Ti3CN2 (P63/mmc)

This crystal was derived from Zr3CN2 (P3m1; itself made from ZrN by substitution) by rearranging the C and N atoms into a pattern of space group P63/mmc, then replacing Zr by Ti.

Method
r2SCAN: meta-GGA DFT (VASP), gave the structure
PBEsol: plane-wave DFT (VASP), relaxed for itself
PET-OMat-S: machine-learned potential, relaxed for itself

Computing times, on virtual CPUs of a shared Intel Xeon server
Method | k-points | One run
r2SCAN (VASP) | 12×12×2 | not given
r2SCAN (GPAW) | 12×12×2 | 4.2 min on 8 CPUs
PBEsol (VASP) | 12×12×2 | not given
LAK (VASP) | 12×12×2 | not given
PET-OMat-S | n/a | under 1 s on 1 CPU
One run is the wall time to compute the 12-atom cell from scratch, at fixed geometry with those k-points, plus any analysis of its bands, orbitals and charges, which differs between methods.

The formation energy's elemental references include diamond-cubic C. The density of states is a broadened average over interpolated bands, and can be 20% or more from the value at the Fermi level itself.

Properties
Method | Formation energy (eV/atom) | Volume per atom (Å³) | Bulk modulus (GPa) | Density of states within 0.4 eV of E_F (states/eV per atom)
r2SCAN | −1.494 | 9.78 | n/a | 0.32
PBEsol | −1.455 | 9.54 | n/a | 0.33
PET-OMat-S | −1.334 | 9.82 | 251 | n/a

It has no band gap in r2SCAN, and the states at the Fermi level are mainly Ti d.

Experiment
A sample of this composition has been made, with a cell that fits Fm-3m (Kickinger, 2018).

Stability
At 0 K, PET-OMat-S finds no imaginary vibration in a supercell of 48 atoms.

Structure
data_Ti3CN2
_symmetry_space_group_name_H-M 'P63/mmc'
_symmetry_Int_Tables_number 194
_cell_length_a 2.966
_cell_length_b 2.966
_cell_length_c 15.404
_cell_angle_alpha 90
_cell_angle_beta 90
_cell_angle_gamma 120
loop_
_atom_site_label
_atom_site_fract_x
_atom_site_fract_y
_atom_site_fract_z
C1 0 0 0
N1 0 0 0.1682
Ti1 0.6667 0.3333 0.0816
Ti2 0.3333 0.6667 0.25